Relaxed structures: Sr3SnS

In Sr3SnS, every Sn atom was replaced by Si or Ge. Each began in the structure of Sr3SnS, and the atoms and the lattice relaxed within its symmetry.

Sr3SnS (Pm-3m), unstable to distortion according to a learned potential, relaxed in BEEF-vdW (VASP):
{"group": "Pm-3m", "cell": {"a": 5.697}, "sites": [["S", "1b", 0.5, 0.5, 0.5], ["Sn", "1a", 0, 0, 0], ["Sr", "3c", 0, 0.5, 0.5]]}

Sr3SnS (Pm-3m), unstable to distortion according to a learned potential, relaxed in PBEsol+SOC (VASP):
{"group": "Pm-3m", "cell": {"a": 5.585}, "sites": [["S", "1b", 0.5, 0.5, 0.5], ["Sn", "1a", 0, 0, 0], ["Sr", "3c", 0, 0.5, 0.5]]}

Sr3SnS (Pm-3m), unstable to distortion according to a learned potential, relaxed in MS2 (GPAW):
{"group": "Pm-3m", "cell": {"a": 5.642}, "sites": [["S", "1b", 0.5, 0.5, 0.5], ["Sn", "1a", 0, 0, 0], ["Sr", "3c", 0, 0.5, 0.5]]}

Sr3SnS (Pm-3m), unstable to distortion according to a learned potential, relaxed in CAM-B3LYP (VASP):
{"group": "Pm-3m", "cell": {"a": 5.641}, "sites": [["S", "1b", 0.5, 0.5, 0.5], ["Sn", "1a", 0, 0, 0], ["Sr", "3c", 0, 0.5, 0.5]]}

Sr3SiS (Pm-3m), unstable to distortion according to a learned potential, relaxed in r2SCAN (our DFT code):
{"group": "Pm-3m", "cell": {"a": 5.578}, "sites": [["S", "1b", 0.5, 0.5, 0.5], ["Si", "1a", 0, 0, 0], ["Sr", "3c", 0, 0.5, 0.5]]}

Sr3SiS (Pm-3m), unstable to distortion according to a learned potential, relaxed in PBEsol (Quantum ESPRESSO):
{"group": "Pm-3m", "cell": {"a": 5.516}, "sites": [["S", "1b", 0.5, 0.5, 0.5], ["Si", "1a", 0, 0, 0], ["Sr", "3c", 0, 0.5, 0.5]]}

Sr3SiS (Pm-3m), unstable to distortion according to a learned potential, relaxed in BEEF-vdW (VASP):
{"group": "Pm-3m", "cell": {"a": 5.623}, "sites": [["S", "1b", 0.5, 0.5, 0.5], ["Si", "1a", 0, 0, 0], ["Sr", "3c", 0, 0.5, 0.5]]}

Sr3SiS (Pm-3m), unstable to distortion according to a learned potential, relaxed in PBEsol+SOC (VASP):
{"group": "Pm-3m", "cell": {"a": 5.524}, "sites": [["S", "1b", 0.5, 0.5, 0.5], ["Si", "1a", 0, 0, 0], ["Sr", "3c", 0, 0.5, 0.5]]}

Sr3SiS (Pm-3m), unstable to distortion according to a learned potential, relaxed in MS2 (GPAW):
{"group": "Pm-3m", "cell": {"a": 5.575}, "sites": [["S", "1b", 0.5, 0.5, 0.5], ["Si", "1a", 0, 0, 0], ["Sr", "3c", 0, 0.5, 0.5]]}

Sr3SiS (Pm-3m), unstable to distortion according to a learned potential, relaxed in CAM-B3LYP (VASP):
{"group": "Pm-3m", "cell": {"a": 5.579}, "sites": [["S", "1b", 0.5, 0.5, 0.5], ["Si", "1a", 0, 0, 0], ["Sr", "3c", 0, 0.5, 0.5]]}

Sr3SiS (Pm-3m), unstable to distortion according to a learned potential, relaxed in HSE06 (our DFT code):
{"group": "Pm-3m", "cell": {"a": 5.572}, "sites": [["S", "1b", 0.5, 0.5, 0.5], ["Si", "1a", 0, 0, 0], ["Sr", "3c", 0, 0.5, 0.5]]}

Sr3GeS (Pm-3m), unstable to distortion according to a learned potential, relaxed in PBEsol (Quantum ESPRESSO):
{"group": "Pm-3m", "cell": {"a": 5.537}, "sites": [["Ge", "1a", 0, 0, 0], ["S", "1b", 0.5, 0.5, 0.5], ["Sr", "3c", 0, 0.5, 0.5]]}

Sr3GeS (Pm-3m), unstable to distortion according to a learned potential, relaxed in BEEF-vdW (VASP):
{"group": "Pm-3m", "cell": {"a": 5.658}, "sites": [["Ge", "1a", 0, 0, 0], ["S", "1b", 0.5, 0.5, 0.5], ["Sr", "3c", 0, 0.5, 0.5]]}

Sr3GeS (Pm-3m), unstable to distortion according to a learned potential, relaxed in PBEsol+SOC (VASP):
{"group": "Pm-3m", "cell": {"a": 5.546}, "sites": [["Ge", "1a", 0, 0, 0], ["S", "1b", 0.5, 0.5, 0.5], ["Sr", "3c", 0, 0.5, 0.5]]}

Sr3GeS (Pm-3m), unstable to distortion according to a learned potential, relaxed in CAM-B3LYP (VASP):
{"group": "Pm-3m", "cell": {"a": 5.593}, "sites": [["Ge", "1a", 0, 0, 0], ["S", "1b", 0.5, 0.5, 0.5], ["Sr", "3c", 0, 0.5, 0.5]]}

Sr3GeS (Pm-3m), held on the lattice of Sr3SnS, relaxed in r2SCAN (our DFT code):
{"group": "Pm-3m", "cell": {"a": 5.642}, "sites": [["Ge", "1a", 0, 0, 0], ["S", "1b", 0.5, 0.5, 0.5], ["Sr", "3c", 0, 0.5, 0.5]]}

Sr3GeS (Pm-3m), held on the lattice of Sr3SnS, relaxed in PBEsol (Quantum ESPRESSO):
{"group": "Pm-3m", "cell": {"a": 5.575}, "sites": [["Ge", "1a", 0, 0, 0], ["S", "1b", 0.5, 0.5, 0.5], ["Sr", "3c", 0, 0.5, 0.5]]}

Sr3GeS (Pm-3m), held on the lattice of Sr3SnS, relaxed in BEEF-vdW (VASP):
{"group": "Pm-3m", "cell": {"a": 5.696}, "sites": [["Ge", "1a", 0, 0, 0], ["S", "1b", 0.5, 0.5, 0.5], ["Sr", "3c", 0, 0.5, 0.5]]}

Sr3GeS (Pm-3m), held on the lattice of Sr3SnS, relaxed in PBEsol+SOC (VASP):
{"group": "Pm-3m", "cell": {"a": 5.585}, "sites": [["Ge", "1a", 0, 0, 0], ["S", "1b", 0.5, 0.5, 0.5], ["Sr", "3c", 0, 0.5, 0.5]]}

Sr3GeS (Pm-3m), held on the lattice of Sr3SnS, relaxed in CAM-B3LYP (VASP):
{"group": "Pm-3m", "cell": {"a": 5.64}, "sites": [["Ge", "1a", 0, 0, 0], ["S", "1b", 0.5, 0.5, 0.5], ["Sr", "3c", 0, 0.5, 0.5]]}
